Crystal record: HgI2Br (P1)

This crystal was modelled from HgI2Cl (P1) by replacing Cl by Br.

Method
VASP relaxed the cell in HSE06+D3, with PBE PAW potentials (Br, I_GW, Hg), a 450 eV cutoff, Gaussian smearing of 0.02 eV, 25% exact exchange screened at 0.2 1/Å, and energies, forces and stresses corrected to twice the k-points along each axis by r2SCAN's change. A copy was also relaxed with r2SCAN+D3(BJ) (our DFT code).

Computing times, on virtual CPUs of a shared AMD EPYC server
Method | k-points | One run
HSE06+D3 (VASP) | 2×2×2 | not given
r2SCAN+D3(BJ) (our DFT code) | 4×4×4 | 2.5 min on 1 CPU
SCAN+rVV10 (VASP) | 4×4×4 | not given
HSEsol (VASP) | 2×2×2 | not given
One run is the wall time to compute the 8-atom cell from scratch, at fixed geometry with those k-points, plus any analysis of its bands, orbitals and charges, which differs between methods. Semilocal runs correct the energies, forces and stresses of HSE06+D3 (VASP) for a coarse k-mesh, and a single run's time leaves them out.

Spin-orbit coupling is left out of the properties listed below, though the crystal holds Hg and I. The formation energy's elemental references include the Br2 molecule and the I2 molecule. HSE06+D3 (VASP): In tests on layered crystals, this functional mostly had a layer's own lattice within 1%, but put the layers 2 to 3% too far apart. The HSE06+D3 k-mesh is coarse, which can put its gap about 0.1 eV off.

Properties
Property | Method and value
Band gap (eV) | HSE06+D3 gives 2.88, r2SCAN+D3(BJ) gives 2.03
Formation energy (eV/atom) | r2SCAN+D3(BJ) gives −0.574
Volume per atom (Å³) | HSE06+D3 gives 41.72, r2SCAN+D3(BJ) gives 38.17

In HSE06+D3 the gap is indirect. Local-orbital LDA in the program CP2K has no result, as its relaxation didn't settle in 14 steps.

Stability
At 0 K, HSE06+D3 finds no imaginary vibration at the zone centre.

Structure
{"space_group": "P1 (No. 1)", "abc_angstrom": [7.248, 7.25, 7.969], "angles": [63.23, 71.28, 64.74], "sites": [["Br", "1a", 0.0467, 0.6104, 0.1478], ["Br", "1a", 0.4538, 0.017, 0.9632], ["I", "1a", 0.331, 0.8192, 0.5656], ["I", "1a", 0.4995, 0.339, 0.303], ["I", "1a", 0.9029, 0.4169, 0.7569], ["I", "1a", 0.8727, 0.0837, 0.4175], ["Hg", "1a", 0.0105, 0.9971, 0.9581], ["Hg", "1a", 0.3451, 0.4127, 0.7687]]}